Relaxed structures: RuNiGeSi

The amount of Au in RuNiGeSi was varied, by putting it in place of one Ru atom in cells of 32 and 16 atoms. In each cell the atoms and the lattice relaxed.

Au substituting for Ru in RuNiGeSi (P21), 12.5% Au, relaxed in r2SCAN:
32
Lattice="-4.6902 4.6805 4.6414 4.6761 4.6574 -4.6324 -4.7552 -4.6663 -4.7214" pbc="T T T"
Si -0.423 1.599 -7.742
Ni -1.931 -1.661 -6.356
Ni -1.792 2.94 -6.402
Ni 2.858 2.955 -6.35
Ge -1.867 0.711 -5.549
Ru 0.522 1.697 -5.409
Ru -5.28 -0.556 -4.036
Ru -0.598 3.996 -3.962
Ge -2.864 -1.557 -3.899
Ge 1.895 3.029 -3.852
Ru -5.279 3.998 -3.949
Ge -2.837 3.031 -3.752
Si -0.44 1.611 -3.073
Ni -2.896 5.376 -3.061
Ni -2.894 0.683 -3.01
Si -5.158 1.622 -2.992
Ni 1.708 5.287 -2.934
Si -4.308 -0.706 -1.664
Si 0.378 3.827 -1.651
Ni -1.801 2.955 -1.628
Si -4.339 3.945 -1.641
Ge -6.651 0.688 -0.877
Ge -2.017 5.301 -0.856
Ge -1.924 0.685 -0.773
Au 0.499 6.432 -0.805
Ru -4.155 1.695 -0.75
Ru 0.536 1.672 -0.683
Ru -5.275 4.039 0.688
Ge -2.796 3.051 0.838
Si -5.23 1.614 1.439
Ni -2.876 5.334 1.677
Si -4.396 4.112 2.984

Au substituting for Ru in RuNiGeSi (P21), 12.5% Au, relaxed in PBEsol:
32
Lattice="-4.666 4.6724 4.6274 4.657 4.6542 -4.6183 -4.7338 -4.6632 -4.7051" pbc="T T T"
Ni -1.929 -1.645 -6.326
Ni -1.825 2.958 -6.349
Ni 2.841 2.961 -6.316
Ge -1.864 0.711 -5.498
Ru 0.504 1.694 -5.4
Ru -5.255 -0.578 -4.012
Ge -2.848 -1.562 -3.886
Ge 1.89 3.031 -3.856
Ru -5.241 3.983 -3.939
Ru -0.578 3.99 -3.94
Ge -2.817 3.036 -3.768
Si -5.109 -3.055 -3.101
Si -0.437 1.606 -3.063
Ni -2.884 5.371 -3.055
Ni -2.864 0.69 -3.022
Si -5.148 1.615 -2.992
Ni 1.737 5.296 -2.934
Si -4.287 -0.707 -1.662
Ni -1.804 2.956 -1.621
Si 0.387 3.827 -1.646
Si -4.309 3.935 -1.633
Ge -6.617 0.692 -0.863
Ge -1.91 0.681 -0.777
Ru -4.142 1.678 -0.76
Ge -2.007 5.295 -0.846
Au 0.484 6.389 -0.798
Ru 0.53 1.668 -0.684
Ru -5.227 4.018 0.699
Ge -2.784 3.039 0.827
Si -5.202 1.609 1.441
Ni -2.844 5.347 1.654
Si -4.325 4.084 2.989

Au substituting for Ru in RuNiGeSi (P21), 12.5% Au, relaxed in r2SCAN+rVV10:
32
Lattice="-4.665 4.672 4.6261 4.6526 4.6505 -4.6172 -4.736 -4.6594 -4.7107" pbc="T T T"
Si -0.444 1.598 -7.72
Ni -1.813 2.948 -6.37
Ni -1.93 -1.649 -6.334
Ni 2.84 2.956 -6.323
Ge -1.864 0.709 -5.521
Ru 0.51 1.694 -5.398
Ru -5.259 -0.565 -4.024
Ge -2.852 -1.561 -3.885
Ru -5.253 3.988 -3.943
Ru -0.59 3.988 -3.946
Ge -2.825 3.028 -3.752
Ge 1.884 3.026 -3.844
Si -0.441 1.606 -3.062
Ni -2.886 5.368 -3.057
Ni -2.874 0.687 -3.018
Si -5.144 1.617 -2.989
Ni 1.719 5.289 -2.93
Si -4.288 -0.706 -1.666
Ni -1.802 2.956 -1.622
Si 0.383 3.822 -1.648
Si -4.314 3.936 -1.64
Ge -6.618 0.687 -0.875
Ge -2.008 5.292 -0.854
Ge -1.912 0.68 -0.781
Ru -4.139 1.684 -0.756
Au 0.49 6.405 -0.8
Ru 0.533 1.668 -0.682
Ru -5.24 4.026 0.687
Ge -2.784 3.042 0.83
Si -5.204 1.61 1.436
Ni -2.85 5.338 1.663
Si -4.347 4.095 2.978

Au substituting for Ru in RuNiGeSi (P21), 25% Au, relaxed in r2SCAN:
16
Lattice="0.0468 4.6902 4.7272 0.0821 -4.6866 4.7232 4.6625 -0.0197 -4.6593" pbc="T T T"
Ge 2.866 0.642 -0.766
Ru 4.271 -0.711 0.837
Ru 4.2 4.101 0.754
Ge 1.946 -1.636 0.886
Si 4.227 1.6 1.566
Ni 1.927 0.713 1.666
Si 4.337 -3.078 1.79
Si 0.452 -0.588 3.029
Ni 2.894 -1.707 3.099
Ni 3.005 2.974 3.066
Au 0.539 -2.941 3.904
Ge 2.764 0.612 3.945
Ru 0.605 1.695 4.02
Ge 2.033 -1.618 5.642
Ni 1.883 0.648 6.543
Si 0.511 -0.831 7.798

Au substituting for Ru in RuNiGeSi (P21), 25% Au, relaxed in PBEsol:
16
Lattice="0.0537 4.6851 4.7089 0.0811 -4.6798 4.7034 4.6396 -0.0165 -4.6373" pbc="T T T"
Ge 2.844 0.646 -0.749
Ru 4.26 -0.709 0.837
Ru 4.197 4.086 0.764
Ge 1.941 -1.635 0.87
Si 4.214 1.605 1.567
Ni 1.924 0.714 1.659
Si 4.302 -3.07 1.777
Si 0.462 -0.598 3.026
Ni 2.871 -1.694 3.103
Ni 2.976 2.988 3.072
Au 0.527 -2.952 3.887
Ge 2.761 0.619 3.94
Ru 0.599 1.689 3.992
Ge 2.028 -1.615 5.606
Ni 1.898 0.666 6.495
Si 0.526 -0.823 7.767

Au substituting for Ru in RuNiGeSi (P21), 25% Au, relaxed in r2SCAN+rVV10:
16
Lattice="0.0507 4.6809 4.7128 0.0828 -4.6774 4.709 4.6406 -0.0181 -4.6427" pbc="T T T"
Ge 2.85 0.644 -0.758
Ru 4.255 -0.711 0.837
Ru 4.189 4.088 0.756
Ge 1.94 -1.635 0.883
Si 4.207 1.601 1.566
Ni 1.921 0.713 1.658
Si 4.312 -3.071 1.787
Si 0.457 -0.59 3.023
Ni 2.878 -1.697 3.099
Ni 2.983 2.979 3.066
Au 0.532 -2.942 3.89
Ge 2.758 0.611 3.936
Ru 0.604 1.689 4.005
Ge 2.027 -1.617 5.621
Ni 1.89 0.656 6.514
Si 0.524 -0.829 7.773
